Magnetic moments of GdTl9Te6 (I4/m)

The starting structure is Materials Project mp-1188567.

VASP relaxed the atoms and the lattice in PBE+U, with PBE PAW potentials (Te, Gd, Tl_d), a 520 eV cutoff, Gaussian smearing of 0.05 eV, U = 6 eV on Gd f and 4×4×4 k-points along the computed cell's own vectors. The spins are collinear and spin–orbit coupling is left out, so no moment has an orbital part. An atom's moment is the part within a sphere round it, so the atoms' moments needn't add up to the cell's.

Computing times, on virtual CPUs of a shared Intel Xeon server
Method | k-points | Work | Runs | Total CPU time
PBE+U (VASP) | 4×4×4 | 1 cell of 16 atoms, relaxed | 4 | 3 h
A total includes any relaxation, mostly from another method's geometry, and further runs for band edges, spin states, other properties or references, whose cells and meshes can differ.

The PBE+U formation energy is against the pure elements, each relaxed by the same method. It includes the fitted corrections of Wang et al. (2021) that the Materials Project uses: −0.422 eV for each Te. In a test on known compounds, such values lay typically 0.05 eV per atom from measured enthalpies, and over 0.18 in one case of ten. It doesn't show whether the crystal is stable against other compounds.

The crystal is tetragonal (I4/m). Its 16-atom cell in fractional coordinates:
a, b, c = 9.311, 9.311, 9.311 Å; α, β, γ = 122.14°, 122.14°, 86.34°
Te 0.2321 0.2321 0
Te 0.7679 0.7679 0
Te 0.3227 0.851 0.1737
Te 0.6773 0.149 0.8263
Te 0.851 0.6773 0.5283
Te 0.149 0.3227 0.4717
Gd 0 0 0
Tl 0.5 0.5 0
Tl 0.3055 0.8041 0.7945
Tl 0.0096 0.511 0.2055
Tl 0.8041 0.0096 0.4986
Tl 0.511 0.3055 0.5014
Tl 0.6945 0.1959 0.2055
Tl 0.9904 0.489 0.7945
Tl 0.1959 0.9904 0.5014
Tl 0.489 0.6945 0.4986

Spin moments in μB, in the same order of atoms:
PBE+U: −0.02 −0.02 −0.01 −0.01 −0.01 −0.01 6.89 0.00 0.00 0.00 0.00 0.00 0.00 0.00 0.00 0.00

Property | Method and value
Net spin moment of the 16-atom cell | PBE+U gives 7.00 μB
Formation energy | PBE+U gives −0.642 eV/atom
Volume | PBE+U gives 34.44 Å³ per atom

In PBE+U the state given has parallel spins, and a gap at the computed k-points. Its spins started with sizes of 7 μB on Gd. The crystal was relaxed from a start with parallel spins. No other order was tried, so the true one is left open. The relaxation kept the symmetry of the atoms and their starting spins. Any distortions of under 0.02 Å were then averaged out.

The measured lattice constant a is 8.87 Å at 295 K (Isaeva et al., 2020), while PBE+U gives 9.009 Å. The measured lattice constant c is 13.0656 Å at 295 K (Isaeva et al., 2020), while PBE+U gives 13.581 Å.